Relaxed structures: NbNi2Ga

In NbNi2Ga, a fraction x of the Nb atoms was replaced by Hf. Every composition used one cell of 12 atoms with 3 of these sites, and the atoms and the lattice relaxed.

NbNi2Ga (Immm), relaxed in PBEsol (our DFT code):
{"group": "Immm", "cell": {"a": 4.18, "b": 4.183, "c": 5.904}, "sites": [["Ga", "2c", 0, 0, 0.5], ["Nb", "2a", 0, 0, 0], ["Ni", "4j", 0, 0.5, 0.2496]]}

NbNi2Ga (Immm), relaxed in BEEF-vdW (VASP):
{"group": "Immm", "cell": {"a": 4.245, "b": 4.248, "c": 5.995}, "sites": [["Ga", "2c", 0, 0, 0.5], ["Nb", "2a", 0, 0, 0], ["Ni", "4j", 0, 0.5, 0.2497]]}

NbNi2Ga (Immm), relaxed in r2SCAN (our DFT code):
{"group": "Immm", "cell": {"a": 4.195, "b": 4.199, "c": 5.931}, "sites": [["Ga", "2c", 0, 0, 0.5], ["Nb", "2a", 0, 0, 0], ["Ni", "4j", 0, 0.5, 0.2495]]}

HfNb2Ni6Ga3 (Immm), relaxed in BEEF-vdW (VASP):
{"group": "Immm", "cell": {"a": 4.276, "b": 6.013, "c": 12.816}, "sites": [["Ga", "2d", 0, 0.5, 0], ["Ga", "4j", 0, 0.5, 0.3356], ["Hf", "2a", 0, 0, 0], ["Nb", "4i", 0, 0, 0.3322], ["Ni", "4h", 0, 0.2358, 0.5], ["Ni", "8l", 0, 0.2577, 0.1696]]}

HfNb2Ni6Ga3 (Immm), relaxed in r2SCAN (our DFT code):
{"group": "Immm", "cell": {"a": 4.23, "b": 5.945, "c": 12.662}, "sites": [["Ga", "2d", 0, 0.5, 0], ["Ga", "4j", 0, 0.5, 0.3364], ["Hf", "2a", 0, 0, 0], ["Nb", "4i", 0, 0, 0.3319], ["Ni", "4h", 0, 0.2334, 0.5], ["Ni", "8l", 0, 0.2597, 0.1702]]}

HfNb2Ni6Ga3 (Immm), relaxed in HSE06 (our DFT code):
{"group": "Immm", "cell": {"a": 4.226, "b": 5.953, "c": 12.664}, "sites": [["Ga", "2d", 0, 0.5, 0], ["Ga", "4j", 0, 0.5, 0.3356], ["Hf", "2a", 0, 0, 0], ["Nb", "4i", 0, 0, 0.3321], ["Ni", "4h", 0, 0.2325, 0.5], ["Ni", "8l", 0, 0.2598, 0.1703]]}

HfNb2Ni6Ga3 (Immm), relaxed in HISS (our DFT code):
{"group": "Immm", "cell": {"a": 4.208, "b": 5.932, "c": 12.608}, "sites": [["Ga", "2d", 0, 0.5, 0], ["Ga", "4j", 0, 0.5, 0.3353], ["Hf", "2a", 0, 0, 0], ["Nb", "4i", 0, 0, 0.3322], ["Ni", "4h", 0, 0.2326, 0.5], ["Ni", "8l", 0, 0.2598, 0.1702]]}

Hf2NbNi6Ga3 (Immm), relaxed in r2SCAN (our DFT code):
{"group": "Immm", "cell": {"a": 4.246, "b": 5.985, "c": 12.72}, "sites": [["Ga", "2b", 0, 0.5, 0.5], ["Ga", "4j", 0, 0.5, 0.17], ["Hf", "4i", 0, 0, 0.1646], ["Nb", "2c", 0, 0, 0.5], ["Ni", "4g", 0, 0.2683, 0], ["Ni", "8l", 0, 0.2412, 0.3369]]}

HfNi2Ga (Immm), relaxed in PBEsol (our DFT code):
{"group": "Immm", "cell": {"a": 4.245, "b": 4.249, "c": 5.993}, "sites": [["Ga", "2c", 0, 0, 0.5], ["Hf", "2a", 0, 0, 0], ["Ni", "4j", 0, 0.5, 0.2496]]}

HfNi2Ga (started in Immm), relaxed in BEEF-vdW (VASP):
{"group": "I4/mmm", "cell": {"a": 4.313, "c": 6.088}, "sites": [["Ga", "2b", 0, 0, 0.5], ["Hf", "2a", 0, 0, 0], ["Ni", "4d", 0, 0.5, 0.25]]}
